Relaxed structures: Cu2SnTe3

In Cu2SnTe3 at 2 GPa, every Sn atom was replaced by Si, Ge, Zr or Pb. Each began in the structure of Cu2SnTe3, and the atoms and the lattice relaxed at 2 GPa within its symmetry.

Cu2SnTe3 (Imm2), at 2 GPa, relaxed in WC (SIESTA):
{"group": "Imm2", "cell": {"a": 4.354, "b": 12.853, "c": 5.974}, "sites": [["Cu", "4d", 0, 0.3303, 0.9976], ["Sn", "2a", 0, 0, 0.0283], ["Te", "2b", 0, 0.5, 0.2196], ["Te", "4d", 0, 0.182, 0.2811]]}

Cu2SiTe3 (Imm2), at 2 GPa, relaxed in r2SCAN (our DFT code):
{"group": "Imm2", "cell": {"a": 4.186, "b": 12.375, "c": 5.841}, "sites": [["Cu", "4d", 0, 0.334, 0.0006], ["Si", "2a", 0, 0, 0.0269], ["Te", "2b", 0, 0.5, 0.2567], ["Te", "4d", 0, 0.1694, 0.2602]]}

Cu2SiTe3 (Imm2), at 2 GPa, relaxed in PBEsol (our DFT code):
{"group": "Imm2", "cell": {"a": 4.173, "b": 12.286, "c": 5.768}, "sites": [["Cu", "4d", 0, 0.334, 0.9999], ["Si", "2a", 0, 0, 0.0258], ["Te", "2b", 0, 0.5, 0.2546], ["Te", "4d", 0, 0.1707, 0.2625]]}

Cu2SiTe3 (Imm2), at 2 GPa, relaxed in HSE06 (our DFT code):
{"group": "Imm2", "cell": {"a": 4.155, "b": 12.424, "c": 5.912}, "sites": [["Cu", "4d", 0, 0.3346, 0.0012], ["Si", "2a", 0, 0, 0.0303], ["Te", "2b", 0, 0.5, 0.261], ["Te", "4d", 0, 0.168, 0.2558]]}

Cu2SiTe3 (Imm2), at 2 GPa, relaxed in WC (SIESTA):
{"group": "Imm2", "cell": {"a": 4.229, "b": 12.406, "c": 5.827}, "sites": [["Cu", "4d", 0, 0.3342, 0.9991], ["Si", "2a", 0, 0, 0.0259], ["Te", "2b", 0, 0.5, 0.2567], ["Te", "4d", 0, 0.1704, 0.2623]]}

Cu2GeTe3 (Imm2), at 2 GPa, relaxed in r2SCAN (our DFT code):
{"group": "Imm2", "cell": {"a": 4.242, "b": 12.515, "c": 5.861}, "sites": [["Cu", "4d", 0, 0.3326, 0.0007], ["Ge", "2a", 0, 0, 0.0247], ["Te", "2b", 0, 0.5, 0.2443], ["Te", "4d", 0, 0.173, 0.2675]]}

Cu2GeTe3 (Imm2), at 2 GPa, relaxed in PBEsol (our DFT code):
{"group": "Imm2", "cell": {"a": 4.227, "b": 12.425, "c": 5.794}, "sites": [["Cu", "4d", 0, 0.3327, 0], ["Ge", "2a", 0, 0, 0.9762], ["Te", "2b", 0, 0.5, 0.7582], ["Te", "4d", 0, 0.1744, 0.7302]]}

Cu2GeTe3 (Imm2), at 2 GPa, relaxed in HSE06 (our DFT code):
{"group": "Imm2", "cell": {"a": 4.224, "b": 12.553, "c": 5.916}, "sites": [["Cu", "4d", 0, 0.3332, 0.0003], ["Ge", "2a", 0, 0, 0.0283], ["Te", "2b", 0, 0.5, 0.2499], ["Te", "4d", 0, 0.1715, 0.2632]]}

Cu2GeTe3 (Imm2), at 2 GPa, relaxed in WC (SIESTA):
{"group": "Imm2", "cell": {"a": 4.295, "b": 12.561, "c": 5.84}, "sites": [["Cu", "4d", 0, 0.3329, 0.9982], ["Ge", "2a", 0, 0, 0.0243], ["Te", "2b", 0, 0.5, 0.2441], ["Te", "4d", 0, 0.1746, 0.2702]]}

Cu2ZrTe3 (Imm2), at 2 GPa, relaxed in r2SCAN (our DFT code):
{"group": "Imm2", "cell": {"a": 4.299, "b": 12.688, "c": 6.11}, "sites": [["Cu", "4d", 0, 0.329, 0.0014], ["Te", "2b", 0, 0.5, 0.7683], ["Te", "4d", 0, 0.1772, 0.7242], ["Zr", "2a", 0, 0, 0.9752]]}

Cu2ZrTe3 (Imm2), at 2 GPa, relaxed in PBEsol (our DFT code):
{"group": "Imm2", "cell": {"a": 4.221, "b": 12.777, "c": 5.956}, "sites": [["Cu", "4d", 0, 0.3352, 0.9949], ["Te", "2b", 0, 0.5, 0.2348], ["Te", "4d", 0, 0.1825, 0.2707], ["Zr", "2a", 0, 0, 0.0393]]}

Cu2ZrTe3 (Imm2), at 2 GPa, relaxed in HSE06 (our DFT code):
{"group": "Imm2", "cell": {"a": 4.35, "b": 12.65, "c": 6.145}, "sites": [["Cu", "4d", 0, 0.3278, 0.0027], ["Te", "2b", 0, 0.5, 0.7623], ["Te", "4d", 0, 0.1746, 0.7247], ["Zr", "2a", 0, 0, 0.9776]]}

Cu2ZrTe3 (Imm2), at 2 GPa, relaxed in WC (SIESTA):
{"group": "Imm2", "cell": {"a": 4.323, "b": 12.666, "c": 6.052}, "sites": [["Cu", "4d", 0, 0.3314, 0.005], ["Te", "2b", 0, 0.5, 0.7628], ["Te", "4d", 0, 0.1787, 0.725], ["Zr", "2a", 0, 0, 0.9719]]}

Cu2PbTe3 (Imm2), at 2 GPa, relaxed in r2SCAN (our DFT code):
{"group": "Imm2", "cell": {"a": 4.306, "b": 13.102, "c": 6.093}, "sites": [["Cu", "4d", 0, 0.3283, 0.0034], ["Pb", "2a", 0, 0, 0.0269], ["Te", "2b", 0, 0.5, 0.1975], ["Te", "4d", 0, 0.1875, 0.287]]}

Cu2PbTe3 (Imm2), at 2 GPa, relaxed in PBEsol (our DFT code):
{"group": "Imm2", "cell": {"a": 4.259, "b": 12.996, "c": 6.045}, "sites": [["Cu", "4d", 0, 0.3284, 0.0032], ["Pb", "2a", 0, 0, 0.0275], ["Te", "2b", 0, 0.5, 0.1943], ["Te", "4d", 0, 0.1889, 0.2885]]}

Cu2PbTe3 (Imm2), at 2 GPa, relaxed in HSE06 (our DFT code):
{"group": "Imm2", "cell": {"a": 4.377, "b": 13.022, "c": 6.04}, "sites": [["Cu", "4d", 0, 0.3294, 0.9994], ["Pb", "2a", 0, 0, 0.0285], ["Te", "2b", 0, 0.5, 0.2142], ["Te", "4d", 0, 0.1829, 0.2819]]}

Cu2PbTe3 (Imm2), at 2 GPa, relaxed in WC (SIESTA):
{"group": "Imm2", "cell": {"a": 4.345, "b": 13.11, "c": 6.057}, "sites": [["Cu", "4d", 0, 0.3291, 0.0002], ["Pb", "2a", 0, 0, 0.0288], ["Te", "2b", 0, 0.5, 0.199], ["Te", "4d", 0, 0.1887, 0.2886]]}
